Relaxed structures: TiTaCr4

One point defect at a time was put into TiTaCr4: Ti vacancy; Cr vacancy; Ti-on-Cr antisite. The perfect cell has 24 atoms. Its lattice was held, and the atoms relaxed.

A neutral Ti vacancy in TiTaCr4 (F-43m), 24-atom cell, relaxed in r2SCAN:
{"group": "P-43m", "cell": {"a": 6.856}, "sites": [["Cr", "4e", 0.3744, 0.3744, 0.3744], ["Cr", "12i", 0.1242, 0.1242, 0.3727], ["Ta", "4e", 0.2475, 0.2475, 0.7525], ["Ti", "3c", 0, 0.5, 0.5]]}

A neutral Ti vacancy in TiTaCr4 (F-43m), 24-atom cell, relaxed in PBEsol:
{"group": "P-43m", "cell": {"a": 6.816}, "sites": [["Cr", "4e", 0.3745, 0.3745, 0.3745], ["Cr", "12i", 0.1241, 0.1241, 0.3728], ["Ta", "4e", 0.2477, 0.2477, 0.7523], ["Ti", "3c", 0, 0.5, 0.5]]}

A neutral Cr vacancy in TiTaCr4 (F-43m), 24-atom cell, relaxed in r2SCAN:
{"group": "R3m", "cell": {"a": 9.696, "c": 11.875}, "sites": [["Cr", "9b", 0.08, 0.1601, 0.7845], ["Cr", "9b", 0.1593, 0.0796, 0.465], ["Cr", "9b", 0.1668, 0.3336, 0.9586], ["Cr", "18c", 0.0004, 0.2516, 0.1252], ["Ta", "3a", 0, 0, 0.2524], ["Ta", "9b", 0.1703, 0.3405, 0.5824], ["Ti", "3a", 0, 0, 0.9978], ["Ti", "9b", 0.0067, 0.5034, 0.0008]]}

A neutral Cr vacancy in TiTaCr4 (F-43m), 24-atom cell, relaxed in PBEsol:
{"group": "R3m", "cell": {"a": 9.639, "c": 11.806}, "sites": [["Cr", "9b", 0.0803, 0.1605, 0.7843], ["Cr", "9b", 0.1597, 0.0798, 0.4653], ["Cr", "9b", 0.1668, 0.3336, 0.9586], ["Cr", "18c", 0.0004, 0.2519, 0.1252], ["Ta", "3a", 0, 0, 0.2521], ["Ta", "9b", 0.1702, 0.3404, 0.5825], ["Ti", "3a", 0, 0, 0.9981], ["Ti", "9b", 0.0067, 0.5033, 0.0006]]}

A neutral Ti-on-Cr antisite in TiTaCr4 (F-43m), 24-atom cell, relaxed in r2SCAN:
{"group": "R3m", "cell": {"a": 9.696, "c": 11.875}, "sites": [["Cr", "9b", 0.0846, 0.1692, 0.7958], ["Cr", "9b", 0.1668, 0.3337, 0.9584], ["Cr", "9b", 0.1687, 0.0843, 0.4545], ["Cr", "18c", 0.0003, 0.2496, 0.1249], ["Ta", "3a", 0, 0, 0.2484], ["Ta", "9b", 0.1679, 0.3359, 0.583], ["Ti", "3a", 0, 0, 0.0017], ["Ti", "3a", 0, 0, 0.6256], ["Ti", "9b", 0.0022, 0.5011, 0.9999]]}

A neutral Ti-on-Cr antisite in TiTaCr4 (F-43m), 24-atom cell, relaxed in PBEsol:
{"group": "R3m", "cell": {"a": 9.639, "c": 11.806}, "sites": [["Cr", "9b", 0.0844, 0.1688, 0.7955], ["Cr", "9b", 0.1668, 0.3337, 0.9584], ["Cr", "9b", 0.1683, 0.0842, 0.4548], ["Cr", "18c", 0.0003, 0.2496, 0.1249], ["Ta", "3a", 0, 0, 0.2485], ["Ta", "9b", 0.1679, 0.3358, 0.583], ["Ti", "3a", 0, 0, 0.0015], ["Ti", "3a", 0, 0, 0.6256], ["Ti", "9b", 0.0022, 0.5011, 0]]}
